Relaxed structures: BaS

In BaS, one S atom in 16 was replaced by P, As or Br. All runs used one cell of 32 atoms, in which the atoms and the lattice relaxed.

P substituting for S in BaS (Fm-3m), 1 in 16, spin-polarized, relaxed in PBEsol (VASP):
{"group": "Im-3m", "cell": {"a": 12.741}, "sites": [["Ba", "8c", 0.25, 0.25, 0.25], ["Ba", "12d", 0, 0.25, 0.5], ["Ba", "12e", 0, 0, 0.2526], ["P", "2a", 0, 0, 0], ["S", "6b", 0, 0, 0.5], ["S", "24h", 0, 0.2505, 0.2505]]}

As substituting for S in BaS (Fm-3m), 1 in 16, spin-polarized, relaxed in PBEsol (VASP):
{"group": "Im-3m", "cell": {"a": 12.758}, "sites": [["As", "2a", 0, 0, 0], ["Ba", "8c", 0.25, 0.25, 0.25], ["Ba", "12d", 0, 0.25, 0.5], ["Ba", "12e", 0, 0, 0.2548], ["S", "6b", 0, 0, 0.5], ["S", "24h", 0, 0.2507, 0.2507]]}

Br substituting for S in BaS (Fm-3m), 1 in 16, spin-polarized, relaxed in PBEsol (VASP):
{"group": "Im-3m", "cell": {"a": 12.732}, "sites": [["Ba", "8c", 0.25, 0.25, 0.25], ["Ba", "12d", 0, 0.25, 0.5], ["Ba", "12e", 0, 0, 0.2599], ["Br", "2a", 0, 0, 0], ["S", "6b", 0, 0, 0.5], ["S", "24h", 0, 0.249, 0.249]]}
